Trigonal BaNbP2 from first principles

BaNbP2 was derived from BaHfAs2 (R-3m) by replacing As by P, then replacing Hf by Nb.

Method
Structure relaxed by r2SCAN in our DFT code. Also run on that structure: the hybrid HSE06 (our DFT code) and RPA@r2SCAN (VASP). Relaxed separately: PBEsol (our DFT code).

Computing times, on virtual CPUs of a shared AMD EPYC server
Method | k-points | One run
r2SCAN (our DFT code) | 10×10×5 | 54 s on 1 CPU
r2SCAN (VASP) | 10×10×5 | not given
PBEsol (our DFT code) | 10×10×5 | 38 s on 1 CPU
r2SCAN+SOC (our DFT code) | 10×10×5 | 79 s on 1 CPU
SCAN+rVV10 (VASP) | 10×10×5 | not given
HSE06 (our DFT code) | 8×8×4 | 60 s on 2 CPUs
RPA@r2SCAN (VASP) | n/a | not given
PBEsol+DMFT (w2dynamics) | 10×10×10 | not given
One run is the wall time to compute the 4-atom cell from scratch, at fixed geometry with those k-points, plus any analysis of its bands, orbitals and charges, which differs between methods. The RPA's time for a cell covers about twenty starts of its program, on the primitive cell and several k-meshes, which count as one run. DMFT's k-points and times are for primitive cells, which can have fewer atoms, and one run covers its bands and all the iterations of its loop.

The formation energy's elemental references include orthorhombic P. The RPA's numerical error is about 5 meV per atom in a crystal with a clear gap and 15 in one without, or at times three times that, so it doesn't resolve smaller differences. The Fermi velocity is from interpolated bands, which at times puts it 10 to 20% too low. HSE06 tends to make a metal's bands too wide and its moments too large, so a GGA is often nearer to measurement. The density of states is a broadened average over interpolated bands, and can be 20% or more from the value at the Fermi level itself.

Structure
The crystal is trigonal (R-3m). Its primitive cell in extended XYZ format, in Å:
4
Lattice="-3.7979 0 0 -1.899 -3.2891 0 1.899 1.0964 7.2299" pbc="T T T"
P 0 0 5.006
P -3.798 -2.193 2.224
Ba 0 0 0
Nb -1.899 -1.096 3.615

Properties
Property | Method and value
Formation energy (eV/atom) | r2SCAN gives −0.943, PBEsol gives −0.850, RPA@r2SCAN gives −0.875
Volume per atom (Å³) | r2SCAN gives 22.58, PBEsol gives 21.59
Bulk modulus (GPa) | PBEsol gives 90
Density of states at E_F (states/eV per atom) | r2SCAN gives 0.61, HSE06 gives 0.53, PBEsol gives 0.60
Shear modulus (GPa) | PBEsol gives 53
Debye temperature from elasticity (K) | PBEsol gives 365
Highest phonon at Γ (cm⁻¹) | PBEsol gives 349
Mean Fermi velocity (10⁵ m/s) | r2SCAN gives 3.7, HSE06 gives 4.4, PBEsol gives 3.8

It has no band gap in r2SCAN, and the states at the Fermi level are mainly Nb d. It has none in HSE06 either. Dynamical mean-field theory (PBEsol+DMFT in w2dynamics; U = 3 eV and J = 0.48 eV on Nb d; a static U of 2 eV on P p) describes the paramagnet at 600 K. Such results depend on U and J, and some true Mott insulators stay metals. The paramagnet is a Fermi liquid. It has a mass enhancement of 1.1 and no large unscreened d moment.

Stability
At 0 K, PBEsol finds no imaginary vibration at the zone centre.